Relaxed structures: YInO3

The amount of Ce in YInO3 was varied, by putting it in place of one In atom in cells of 40 and 20 atoms. In each cell the atoms and the lattice relaxed.

Ce substituting for In in YInO3 (R3c), 12.5% Ce, spin-polarized, relaxed in PBEsol (VASP):
{"group": "R3", "cell": {"a": 11.348, "c": 14.834}, "sites": [["Ce", "3a", 0, 0, 0.1383], ["In", "3a", 0, 0, 0.6434], ["In", "9b", 0.1661, 0.3344, 0.4762], ["In", "9b", 0.1672, 0.3355, 0.9769], ["O", "9b", 0.0222, 0.3379, 0.0835], ["O", "9b", 0.0237, 0.83, 0.0828], ["O", "9b", 0.0242, 0.6818, 0.5816], ["O", "9b", 0.0265, 0.1823, 0.5813], ["O", "9b", 0.1498, 0.0017, 0.2501], ["O", "9b", 0.1511, 0.1406, 0.7478], ["O", "9b", 0.1604, 0.6808, 0.0826], ["O", "9b", 0.1608, 0.4786, 0.5846], ["Y", "3a", 0, 0, 0.362], ["Y", "3a", 0, 0, 0.8586], ["Y", "9b", 0.0043, 0.5031, 0.3581], ["Y", "9b", 0.1686, 0.8282, 0.1937]]}
